Relaxed structures: Hf4Zr3C7

One point defect at a time was put into Hf4Zr3C7: Zr vacancy (site 1 of 2); Zr vacancy (site 2 of 2). The perfect cell has 42 atoms. Its lattice was held, and the atoms relaxed.

Hf4Zr3C7 (R-3m), relaxed in r2SCAN:
{"group": "R-3m", "cell": {"a": 3.303, "c": 56.64}, "sites": [["C", "3b", 0, 0, 0.5], ["C", "6c", 0, 0, 0.0712], ["C", "6c", 0, 0, 0.2137], ["C", "6c", 0, 0, 0.3575], ["Hf", "6c", 0, 0, 0.1431], ["Hf", "6c", 0, 0, 0.2856], ["Zr", "3a", 0, 0, 0], ["Zr", "6c", 0, 0, 0.4287]]}

Hf4Zr3C7 (R-3m), relaxed in PBEsol:
{"group": "R-3m", "cell": {"a": 3.277, "c": 56.167}, "sites": [["C", "3b", 0, 0, 0.5], ["C", "6c", 0, 0, 0.0712], ["C", "6c", 0, 0, 0.2138], ["C", "6c", 0, 0, 0.3575], ["Hf", "6c", 0, 0, 0.1431], ["Hf", "6c", 0, 0, 0.2856], ["Zr", "3a", 0, 0, 0], ["Zr", "6c", 0, 0, 0.4287]]}

A neutral Zr vacancy (site 1 of 2) in Hf4Zr3C7 (R-3m), 42-atom cell, relaxed in r2SCAN:
41
Lattice="-4.9544 2.8604 0 4.9544 2.8604 0 -1.6515 -0.9535 -18.8802" pbc="T T T"
Zr -3.32 1.917 -18.87
Zr 0.016 1.916 -18.869
Zr -1.651 4.748 -18.87
C -1.651 0.953 -17.466
C 1.652 0.954 -17.531
C 0 3.814 -17.531
Hf -0.026 0.014 -16.137
Hf -1.652 2.831 -16.137
Hf 1.677 2.875 -16.138
C -3.403 1.965 -14.909
C 0.1 1.965 -14.908
C -1.651 4.652 -14.909
Zr 1.651 0.954 -13.477
Zr 0 3.814 -13.477
C -4.855 2.803 -12.044
C 1.552 2.803 -12.045
C -1.652 2.976 -12.044
Hf -3.277 1.892 -10.818
Hf -0.026 1.892 -10.818
Hf 3.303 1.937 -10.818
C -1.651 0.953 -9.478
C 1.651 0.953 -9.419
C 0 3.814 -9.419
Hf -4.937 2.85 -8.115
Hf -1.652 2.881 -8.115
Hf 1.635 2.851 -8.115
C -3.302 1.907 -6.781
C -0.001 1.907 -6.779
C 3.303 1.908 -6.781
Zr -1.651 0.954 -5.415
Zr 1.651 0.954 -5.399
Zr 0 3.813 -5.399
C -4.953 2.858 -4.032
C -1.653 2.863 -4.032
C 1.651 2.86 -4.032
Hf -3.302 1.907 -2.704
Hf -0.001 1.907 -2.691
Hf 3.303 1.908 -2.704
C -1.652 0.953 -1.368
C 1.652 0.953 -1.366
C 0 3.814 -1.366

A neutral Zr vacancy (site 1 of 2) in Hf4Zr3C7 (R-3m), 42-atom cell, relaxed in PBEsol:
41
Lattice="-4.9153 2.8378 0 4.9153 2.8378 0 -1.6384 -0.9459 -18.7223" pbc="T T T"
Zr -3.291 1.9 -18.716
Zr 0.014 1.9 -18.716
Zr -1.638 4.713 -18.716
C 1.639 0.946 -17.376
C 0 3.784 -17.376
C -1.638 0.946 -17.322
Hf -0.023 0.013 -16.01
Hf -1.639 2.812 -16.01
Hf 1.66 2.851 -16.011
C -3.364 1.943 -14.773
C 0.087 1.942 -14.772
C -1.638 4.629 -14.773
Zr 1.638 0.946 -13.365
Zr 0 3.784 -13.365
C -4.828 2.787 -11.956
C 1.551 2.787 -11.957
C -1.639 2.939 -11.956
Hf -3.254 1.879 -10.721
Hf -0.022 1.879 -10.721
Hf 3.277 1.918 -10.721
C -1.638 0.946 -9.399
C 1.638 0.946 -9.35
C 0 3.783 -9.35
Hf -4.9 2.829 -8.042
Hf 1.624 2.83 -8.042
Hf -1.639 2.855 -8.042
C -3.277 1.892 -6.723
C -0.001 1.892 -6.722
C 3.277 1.892 -6.723
Zr -1.638 0.946 -5.366
Zr 1.638 0.946 -5.353
Zr 0 3.783 -5.353
C -4.914 2.836 -3.999
C -1.639 2.84 -3.999
C 1.638 2.838 -3.999
Hf -3.276 1.892 -2.681
Hf -0.001 1.892 -2.671
Hf 3.277 1.892 -2.681
C -1.639 0.946 -1.352
C -3.276 3.783 -1.351
C 0 3.784 -1.351

A neutral Zr vacancy (site 2 of 2) in Hf4Zr3C7 (R-3m), 42-atom cell, relaxed in r2SCAN:
{"group": "C2/m", "cell": {"a": 5.721, "b": 9.909, "c": 18.976, "beta": 95.77}, "sites": [["C", "2d", 0, 0.5, 0.5], ["C", "4h", 0, 0.1669, 0.5], ["C", "4i", 0.0704, 0, 0.2112], ["C", "4i", 0.1212, 0.5, 0.9242], ["C", "4i", 0.2138, 0, 0.6414], ["C", "8j", 0.0716, 0.3333, 0.2147], ["C", "8j", 0.1514, 0.1767, 0.9241], ["C", "8j", 0.2138, 0.3333, 0.6415], ["Hf", "4i", 0.1428, 0, 0.4287], ["Hf", "4i", 0.2188, 0.5, 0.1409], ["Hf", "8j", 0.1432, 0.3334, 0.4294], ["Hf", "8j", 0.211, 0.1641, 0.1409], ["Zr", "4g", 0, 0.3333, 0], ["Zr", "4i", 0.0683, 0.5, 0.7144], ["Zr", "8j", 0.0731, 0.1684, 0.7144]]}

A neutral Zr vacancy (site 2 of 2) in Hf4Zr3C7 (R-3m), 42-atom cell, relaxed in PBEsol:
{"group": "C2/m", "cell": {"a": 5.676, "b": 9.831, "c": 18.818, "beta": 95.77}, "sites": [["C", "2d", 0, 0.5, 0.5], ["C", "4h", 0, 0.1668, 0.5], ["C", "4i", 0.0704, 0, 0.2113], ["C", "4i", 0.1239, 0.5, 0.9248], ["C", "4i", 0.2139, 0, 0.6417], ["C", "8j", 0.0715, 0.3333, 0.2142], ["C", "8j", 0.1504, 0.1756, 0.9248], ["C", "8j", 0.2139, 0.3333, 0.6417], ["Hf", "4i", 0.1428, 0, 0.4288], ["Hf", "4i", 0.2182, 0.5, 0.1413], ["Hf", "8j", 0.1432, 0.3334, 0.4293], ["Hf", "8j", 0.2114, 0.1644, 0.1413], ["Zr", "4g", 0, 0.3333, 0], ["Zr", "4i", 0.0686, 0.5, 0.7142], ["Zr", "8j", 0.0728, 0.1681, 0.7142]]}
